B5NP4 (R3m)

This crystal was derived from Ga5NP4 (R3m; itself made from GaP by substitution) by replacing Ga by B.

How was it computed?
The geometry is from PBE (VASP, 520 eV cutoff) under symmetry constraints. Values from the machine-learned potential MACE-MPA-0 follow a separate relaxation.

Computing times, on virtual CPUs of a shared server
Method | k-points | One run
PBE (VASP) | 9×9×9 | 1.7 min on 1 CPU
MACE-MPA-0 | n/a | under 1 s on 1 CPU
One run is the wall time to compute the 10-atom cell from scratch, at fixed geometry with those k-points, plus any analysis of its bands, orbitals and charges, which differs between methods.

A machine-learned potential finds that this structure, once disturbed, distorts and gains at least 68 meV per atom. The formation energy's elemental references include orthorhombic P.

What does the calculation predict?
Property | PBE | MACE-MPA-0
Band gap (eV) | 0.90 | n/a
Formation energy (eV/atom) | −0.295 | −0.292
Volume per atom (Å³) | 10.65 | 10.50
Bulk modulus (GPa) | n/a | 173
Harmonic-mean hole mass (m_e) | 0.34 | n/a

In PBE the gap is direct; the valence edge is mainly B p and P p; the conduction edge is mainly B s, N s and B p.

What is known of its stability?
At 0 K, MACE-MPA-0 finds no imaginary vibration in a supercell of 40 atoms.

Where are the atoms?
{"space_group": "R3m (No. 160, hexagonal axes)", "abc_angstrom": [3.115, 3.115, 38.007], "angles": [90, 90, 120], "sites": [["N", "3a", 0, 0, 0.8482], ["P", "3a", 0, 0, 0.0516], ["P", "3a", 0, 0, 0.4542], ["P", "3a", 0, 0, 0.2461], ["P", "3a", 0, 0, 0.6488], ["B", "3a", 0, 0, 0.9999], ["B", "3a", 0, 0, 0.4027], ["B", "3a", 0, 0, 0.8066], ["B", "3a", 0, 0, 0.1948], ["B", "3a", 0, 0, 0.5971]]}